Relaxed structures: BaFeCoAs2

Biaxial strain was applied to BaFeCoAs2 in the (100) plane. Positive strain is tensile. The atoms and the rest of the lattice relaxed, so that the only stress is the imposed one.

BaFeCoAs2 (I-4m2), -2.4% biaxial strain in the (100) plane, relaxed in PBE (VASP):
{"group": "Imm2", "cell": {"a": 3.827, "b": 3.981, "c": 12.596}, "sites": [["As", "2a", 0, 0, 0.3486], ["As", "2a", 0, 0, 0.6514], ["Ba", "2a", 0, 0, 0.0001], ["Co", "2b", 0, 0.5, 0.7477], ["Fe", "2b", 0, 0.5, 0.2522]]}

BaFeCoAs2 (I-4m2), -1.2% biaxial strain in the (100) plane, relaxed in PBE (VASP):
{"group": "Imm2", "cell": {"a": 3.874, "b": 3.951, "c": 12.751}, "sites": [["As", "2a", 0, 0, 0.3476], ["As", "2a", 0, 0, 0.6523], ["Ba", "2a", 0, 0, 0.0001], ["Co", "2b", 0, 0.5, 0.7489], ["Fe", "2b", 0, 0.5, 0.2511]]}

BaFeCoAs2 (I-4m2), +1.2% biaxial strain in the (100) plane, relaxed in PBE (VASP):
{"group": "Imm2", "cell": {"a": 3.894, "b": 3.968, "c": 13.061}, "sites": [["As", "2a", 0, 0, 0.3459], ["As", "2a", 0, 0, 0.6541], ["Ba", "2a", 0, 0, 0.0001], ["Co", "2b", 0, 0.5, 0.7489], ["Fe", "2b", 0, 0.5, 0.251]]}

BaFeCoAs2 (I-4m2), +2.4% biaxial strain in the (100) plane, relaxed in PBE (VASP):
{"group": "Imm2", "cell": {"a": 3.866, "b": 4.016, "c": 13.216}, "sites": [["As", "2a", 0, 0, 0.345], ["As", "2a", 0, 0, 0.655], ["Ba", "2a", 0, 0, 0.0002], ["Co", "2b", 0, 0.5, 0.7479], ["Fe", "2b", 0, 0.5, 0.252]]}

BaFeCoAs2 (I-4m2), +2.4% biaxial strain in the (100) plane, other dimensions held, relaxed in PBE (VASP):
{"group": "Imm2", "cell": {"a": 3.921, "b": 4.016, "c": 13.216}, "sites": [["As", "2a", 0, 0, 0.3443], ["As", "2a", 0, 0, 0.6557], ["Ba", "2a", 0, 0, 0.0001], ["Co", "2b", 0, 0.5, 0.7487], ["Fe", "2b", 0, 0.5, 0.2512]]}
